Relaxed structures: BAl6P2As5

Biaxial strain was applied to BAl6P2As5 in the (001) plane. Positive strain is tensile. Indices refer to the conventional cell of the ordered crystal (Imm2). On the tetragonal axes of the simpler crystal in which P and As aren't told apart, (001) is of the type {001}. The atoms and the rest of the lattice relaxed, so that the only stress is the imposed one.

BAl6P2As5 (Imm2), -0.5% biaxial strain in the (001) plane, relaxed in r2SCAN (VASP):
{"group": "Imm2", "cell": {"a": 3.842, "b": 3.851, "c": 39.163}, "sites": [["Al", "2b", 0, 0.5, 0.0079], ["Al", "2b", 0, 0.5, 0.137], ["Al", "2b", 0, 0.5, 0.2823], ["Al", "2b", 0, 0.5, 0.4328], ["Al", "2b", 0, 0.5, 0.7072], ["Al", "2b", 0, 0.5, 0.8576], ["As", "2a", 0, 0, 0.2449], ["As", "2a", 0, 0, 0.3952], ["As", "2a", 0, 0, 0.5459], ["As", "2a", 0, 0, 0.82], ["As", "2a", 0, 0, 0.9704], ["B", "2b", 0, 0.5, 0.5749], ["P", "2a", 0, 0, 0.1017], ["P", "2a", 0, 0, 0.6721]]}

BAl6P2As5 (Imm2), -0.5% biaxial strain in the (001) plane, relaxed in PBEsol (VASP):
{"group": "Imm2", "cell": {"a": 3.836, "b": 3.848, "c": 39.215}, "sites": [["Al", "2a", 0, 0, 0.0084], ["Al", "2a", 0, 0, 0.1366], ["Al", "2a", 0, 0, 0.2821], ["Al", "2a", 0, 0, 0.433], ["Al", "2a", 0, 0, 0.7068], ["Al", "2a", 0, 0, 0.8576], ["As", "2b", 0, 0.5, 0.2446], ["As", "2b", 0, 0.5, 0.3954], ["As", "2b", 0, 0.5, 0.5466], ["As", "2b", 0, 0.5, 0.82], ["As", "2b", 0, 0.5, 0.9708], ["B", "2a", 0, 0, 0.5751], ["P", "2b", 0, 0.5, 0.1012], ["P", "2b", 0, 0.5, 0.6717]]}

BAl6P2As5 (Imm2), +0.5% biaxial strain in the (001) plane, relaxed in r2SCAN (VASP):
{"group": "Imm2", "cell": {"a": 3.88, "b": 3.89, "c": 38.834}, "sites": [["Al", "2b", 0, 0.5, 0.0079], ["Al", "2b", 0, 0.5, 0.1371], ["Al", "2b", 0, 0.5, 0.2823], ["Al", "2b", 0, 0.5, 0.4328], ["Al", "2b", 0, 0.5, 0.7072], ["Al", "2b", 0, 0.5, 0.8575], ["As", "2a", 0, 0, 0.2448], ["As", "2a", 0, 0, 0.3952], ["As", "2a", 0, 0, 0.5459], ["As", "2a", 0, 0, 0.82], ["As", "2a", 0, 0, 0.9704], ["B", "2b", 0, 0.5, 0.5749], ["P", "2a", 0, 0, 0.1019], ["P", "2a", 0, 0, 0.6721]]}

BAl6P2As5 (Imm2), +0.5% biaxial strain in the (001) plane, relaxed in PBEsol (VASP):
{"group": "Imm2", "cell": {"a": 3.874, "b": 3.886, "c": 38.863}, "sites": [["Al", "2a", 0, 0, 0.0084], ["Al", "2a", 0, 0, 0.1366], ["Al", "2a", 0, 0, 0.2821], ["Al", "2a", 0, 0, 0.433], ["Al", "2a", 0, 0, 0.7067], ["Al", "2a", 0, 0, 0.8576], ["As", "2b", 0, 0.5, 0.2445], ["As", "2b", 0, 0.5, 0.3954], ["As", "2b", 0, 0.5, 0.5466], ["As", "2b", 0, 0.5, 0.8199], ["As", "2b", 0, 0.5, 0.9709], ["B", "2a", 0, 0, 0.5751], ["P", "2b", 0, 0.5, 0.1013], ["P", "2b", 0, 0.5, 0.6717]]}

BAl6P2As5 (Imm2), +1% biaxial strain in the (001) plane, relaxed in r2SCAN (VASP):
{"group": "Imm2", "cell": {"a": 3.9, "b": 3.909, "c": 38.667}, "sites": [["Al", "2b", 0, 0.5, 0.0079], ["Al", "2b", 0, 0.5, 0.1371], ["Al", "2b", 0, 0.5, 0.2823], ["Al", "2b", 0, 0.5, 0.4328], ["Al", "2b", 0, 0.5, 0.7071], ["Al", "2b", 0, 0.5, 0.8575], ["As", "2a", 0, 0, 0.2448], ["As", "2a", 0, 0, 0.3952], ["As", "2a", 0, 0, 0.5459], ["As", "2a", 0, 0, 0.82], ["As", "2a", 0, 0, 0.9704], ["B", "2b", 0, 0.5, 0.5749], ["P", "2a", 0, 0, 0.1019], ["P", "2a", 0, 0, 0.6721]]}

BAl6P2As5 (Imm2), +1% biaxial strain in the (001) plane, relaxed in PBEsol (VASP):
{"group": "Imm2", "cell": {"a": 3.894, "b": 3.906, "c": 38.683}, "sites": [["Al", "2a", 0, 0, 0.0085], ["Al", "2a", 0, 0, 0.1367], ["Al", "2a", 0, 0, 0.2821], ["Al", "2a", 0, 0, 0.4331], ["Al", "2a", 0, 0, 0.7067], ["Al", "2a", 0, 0, 0.8576], ["As", "2b", 0, 0.5, 0.2445], ["As", "2b", 0, 0.5, 0.3954], ["As", "2b", 0, 0.5, 0.5467], ["As", "2b", 0, 0.5, 0.8199], ["As", "2b", 0, 0.5, 0.9709], ["B", "2a", 0, 0, 0.5751], ["P", "2b", 0, 0.5, 0.1014], ["P", "2b", 0, 0.5, 0.6717]]}

BAl6P2As5 (Imm2), +1% biaxial strain in the (001) plane, other dimensions held, relaxed in r2SCAN (VASP):
{"group": "Imm2", "cell": {"a": 3.9, "b": 3.909, "c": 38.999}, "sites": [["Al", "2a", 0, 0, 0.0078], ["Al", "2a", 0, 0, 0.1371], ["Al", "2a", 0, 0, 0.2823], ["Al", "2a", 0, 0, 0.4327], ["Al", "2a", 0, 0, 0.7072], ["Al", "2a", 0, 0, 0.8575], ["As", "2b", 0, 0.5, 0.2448], ["As", "2b", 0, 0.5, 0.3952], ["As", "2b", 0, 0.5, 0.5458], ["As", "2b", 0, 0.5, 0.82], ["As", "2b", 0, 0.5, 0.9704], ["B", "2a", 0, 0, 0.5749], ["P", "2b", 0, 0.5, 0.1019], ["P", "2b", 0, 0.5, 0.6722]]}

BAl6P2As5 (Imm2), +1% biaxial strain in the (001) plane, other dimensions held, relaxed in PBEsol (VASP):
{"group": "Imm2", "cell": {"a": 3.894, "b": 3.906, "c": 39.04}, "sites": [["Al", "2a", 0, 0, 0.0084], ["Al", "2a", 0, 0, 0.1367], ["Al", "2a", 0, 0, 0.2821], ["Al", "2a", 0, 0, 0.433], ["Al", "2a", 0, 0, 0.7067], ["Al", "2a", 0, 0, 0.8576], ["As", "2b", 0, 0.5, 0.2445], ["As", "2b", 0, 0.5, 0.3954], ["As", "2b", 0, 0.5, 0.5466], ["As", "2b", 0, 0.5, 0.8199], ["As", "2b", 0, 0.5, 0.9708], ["B", "2a", 0, 0, 0.5751], ["P", "2b", 0, 0.5, 0.1014], ["P", "2b", 0, 0.5, 0.6717]]}
